Relaxed structures: GaAs

In GaAs, a fraction x of the As atoms was replaced by P. Every composition used one cell of 8 atoms with 4 of these sites, and the atoms and the lattice relaxed.

GaAs (P42/mnm), relaxed in r2SCAN+D3(BJ) (GPAW):
{"group": "P4_2/mnm", "cell": {"a": 6.898, "c": 4.007}, "sites": [["As", "4g", 0.1833, 0.8167, 0], ["Ga", "4f", 0.1754, 0.1754, 0]]}

GaAs (P42/mnm), relaxed in PBEsol0+SOC (our DFT code):
{"group": "P4_2/mnm", "cell": {"a": 6.869, "c": 3.98}, "sites": [["As", "4g", 0.1825, 0.8175, 0], ["Ga", "4f", 0.1759, 0.1759, 0]]}

Ga4As3P (Amm2), relaxed in HSE06 (our DFT code):
{"group": "Amm2", "cell": {"a": 3.982, "b": 9.763, "c": 9.68}, "sites": [["As", "2a", 0, 0, 0.8184], ["As", "4e", 0.5, 0.1829, 0.4988], ["Ga", "2b", 0.5, 0, 0.3179], ["Ga", "2b", 0.5, 0, 0.6752], ["Ga", "4d", 0, 0.1731, 0.0044], ["P", "2a", 0, 0, 0.182]]}

Ga4As3P (Amm2), relaxed in PBEsol (our DFT code):
{"group": "Amm2", "cell": {"a": 3.966, "b": 9.723, "c": 9.639}, "sites": [["As", "2a", 0, 0, 0.8184], ["As", "4e", 0.5, 0.1829, 0.4987], ["Ga", "2b", 0.5, 0, 0.3177], ["Ga", "2b", 0.5, 0, 0.6752], ["Ga", "4d", 0, 0.1731, 0.0046], ["P", "2a", 0, 0, 0.1821]]}

Ga4As3P (Amm2), relaxed in r2SCAN (our DFT code):
{"group": "Amm2", "cell": {"a": 3.972, "b": 9.734, "c": 9.65}, "sites": [["As", "2a", 0, 0, 0.8178], ["As", "4e", 0.5, 0.1835, 0.4988], ["Ga", "2b", 0.5, 0, 0.3183], ["Ga", "2b", 0.5, 0, 0.6749], ["Ga", "4d", 0, 0.1728, 0.0044], ["P", "2a", 0, 0, 0.1826]]}

Ga4As3P (Amm2), relaxed in LDA (GPAW):
{"group": "Amm2", "cell": {"a": 3.952, "b": 9.678, "c": 9.599}, "sites": [["As", "2a", 0, 0, 0.8182], ["As", "4e", 0.5, 0.183, 0.4987], ["Ga", "2b", 0.5, 0, 0.3184], ["Ga", "2b", 0.5, 0, 0.6752], ["Ga", "4d", 0, 0.1733, 0.0042], ["P", "2a", 0, 0, 0.1824]]}

Ga2AsP (Cmmm), relaxed in HSE06 (our DFT code):
{"group": "Cmmm", "cell": {"a": 9.541, "b": 9.713, "c": 3.942}, "sites": [["As", "4i", 0, 0.1834, 0], ["Ga", "4g", 0.1815, 0, 0], ["Ga", "4j", 0, 0.3295, 0.5], ["P", "4h", 0.1813, 0.5, 0.5]]}

Ga2AsP (Cmmm), relaxed in PBEsol (our DFT code):
{"group": "Cmmm", "cell": {"a": 9.499, "b": 9.672, "c": 3.925}, "sites": [["As", "4i", 0, 0.1833, 0], ["Ga", "4g", 0.1817, 0, 0], ["Ga", "4j", 0, 0.3296, 0.5], ["P", "4h", 0.1813, 0.5, 0.5]]}

Ga2AsP (Cmmm), relaxed in r2SCAN (our DFT code):
{"group": "Cmmm", "cell": {"a": 9.511, "b": 9.685, "c": 3.933}, "sites": [["As", "4i", 0, 0.184, 0], ["Ga", "4g", 0.1812, 0, 0], ["Ga", "4j", 0, 0.3298, 0.5], ["P", "4h", 0.1819, 0.5, 0.5]]}

Ga2AsP (Cmmm), relaxed in LDA (GPAW):
{"group": "Cmmm", "cell": {"a": 9.473, "b": 9.634, "c": 3.917}, "sites": [["As", "4i", 0, 0.1834, 0], ["Ga", "4g", 0.181, 0, 0], ["Ga", "4j", 0, 0.3292, 0.5], ["P", "4h", 0.1817, 0.5, 0.5]]}

Ga2AsP (Cmmm), relaxed in r2SCAN+D3(BJ) (GPAW):
{"group": "Cmmm", "cell": {"a": 9.499, "b": 9.664, "c": 3.936}, "sites": [["As", "4i", 0, 0.1844, 0], ["Ga", "4g", 0.1805, 0, 0], ["Ga", "4j", 0, 0.3296, 0.5], ["P", "4h", 0.1824, 0.5, 0.5]]}

Ga2AsP (Cmmm), relaxed in PBEsol0+SOC (our DFT code):
{"group": "Cmmm", "cell": {"a": 9.447, "b": 9.619, "c": 3.905}, "sites": [["As", "4i", 0, 0.1836, 0], ["Ga", "4g", 0.1814, 0, 0], ["Ga", "4j", 0, 0.3294, 0.5], ["P", "4h", 0.1816, 0.5, 0.5]]}

Ga4AsP3 (Amm2), relaxed in HSE06 (our DFT code):
{"group": "Amm2", "cell": {"a": 3.905, "b": 9.487, "c": 9.576}, "sites": [["As", "2a", 0, 0, 0.8172], ["Ga", "2b", 0.5, 0, 0.3234], ["Ga", "2b", 0.5, 0, 0.6698], ["Ga", "4d", 0, 0.1787, 0.0043], ["P", "2a", 0, 0, 0.1833], ["P", "4e", 0.5, 0.1821, 0.4988]]}

Ga4AsP3 (Amm2), relaxed in PBEsol (our DFT code):
{"group": "Amm2", "cell": {"a": 3.887, "b": 9.444, "c": 9.534}, "sites": [["As", "2a", 0, 0, 0.8173], ["Ga", "2b", 0.5, 0, 0.3233], ["Ga", "2b", 0.5, 0, 0.6697], ["Ga", "4d", 0, 0.1789, 0.0045], ["P", "2a", 0, 0, 0.1833], ["P", "4e", 0.5, 0.1821, 0.4987]]}

Ga4AsP3 (Amm2), relaxed in r2SCAN (our DFT code):
{"group": "Amm2", "cell": {"a": 3.896, "b": 9.459, "c": 9.549}, "sites": [["As", "2a", 0, 0, 0.8167], ["Ga", "2b", 0.5, 0, 0.3237], ["Ga", "2b", 0.5, 0, 0.6695], ["Ga", "4d", 0, 0.1784, 0.0043], ["P", "2a", 0, 0, 0.1839], ["P", "4e", 0.5, 0.1827, 0.4988]]}

Ga4AsP3 (Amm2), relaxed in LDA (GPAW):
{"group": "Amm2", "cell": {"a": 3.883, "b": 9.425, "c": 9.508}, "sites": [["As", "2a", 0, 0, 0.8172], ["Ga", "2b", 0.5, 0, 0.3235], ["Ga", "2b", 0.5, 0, 0.6701], ["Ga", "4d", 0, 0.1784, 0.0041], ["P", "2a", 0, 0, 0.1835], ["P", "4e", 0.5, 0.1823, 0.4987]]}

GaP (P42/mnm), relaxed in r2SCAN+D3(BJ) (GPAW):
{"group": "P4_2/mnm", "cell": {"a": 6.653, "c": 3.869}, "sites": [["Ga", "4f", 0.1755, 0.1755, 0], ["P", "4g", 0.1836, 0.8164, 0]]}

GaP (P42/mnm), relaxed in PBEsol0+SOC (our DFT code):
{"group": "P4_2/mnm", "cell": {"a": 6.613, "c": 3.836}, "sites": [["Ga", "4f", 0.176, 0.176, 0], ["P", "4g", 0.1828, 0.8172, 0]]}
